Crystal record: Ru4Ir5 (I4/mmm)

The starting structure is a calculated one from the Alexandria database (agm003268364).

We optimised the atoms and lattice with plane-wave r2SCAN, keeping the symmetry. For comparison we relaxed it with the hybrid HSE06, PBEsol and the machine-learned potential SevenNet-l3i5.

Computing times, on virtual CPUs of a shared AMD EPYC server
Method | k-points | One run
r2SCAN | 9×9×9 | 63 s on 1 CPU
PBEsol | 9×9×9 | 42 s on 1 CPU
r2SCAN+rVV10 | 9×9×9 | 34 s on 1 CPU
HSE06 | 9×9×9 | 38 s on 16 CPUs
SevenNet-l3i5 | n/a | under 1 s on 1 CPU
One run is the wall time to compute the 9-atom cell from scratch, at fixed geometry with those k-points, plus any analysis of its bands, orbitals and charges, which differs between methods.

HSE06 tends to make a metal's bands too wide and its moments too large, so a GGA is often nearer to measurement. The density of states is a broadened average over interpolated bands, and can be 20% or more from the value at the Fermi level itself.

Tetragonal, I4/mmm (No. 139), with a = 8.097 Å, c = 3.813 Å
Ru 8i (0, 0.337, 0)
Ir 2a (0, 0, 0), 8h (0.332, 0.332, 0)

At 0 K, PBEsol finds no imaginary vibration at the zone centre.

Formation energy (eV/atom): r2SCAN gives −0.026, HSE06 gives −0.022, PBEsol gives −0.025, SevenNet-l3i5 gives −0.024
Volume per atom (Å³): r2SCAN gives 13.89, HSE06 gives 13.64, PBEsol gives 13.72, SevenNet-l3i5 gives 14.23
Bulk modulus (GPa): r2SCAN gives 361, HSE06 gives 384, PBEsol gives 371, SevenNet-l3i5 gives 349
Density of states at E_F (states/eV per atom): r2SCAN gives 0.87, HSE06 gives 0.69, PBEsol gives 0.89
Shear modulus (GPa): r2SCAN gives 244, HSE06 gives 267, PBEsol gives 250, SevenNet-l3i5 gives 123
Debye temperature from elasticity (K): r2SCAN gives 503, HSE06 gives 524, PBEsol gives 508, SevenNet-l3i5 gives 364
Highest phonon at Γ (cm⁻¹): HSE06 gives 249, PBEsol gives 243, SevenNet-l3i5 gives 235

It has no band gap in r2SCAN, and the states at the Fermi level are mainly Ir d and Ru d. It has none in HSE06 either.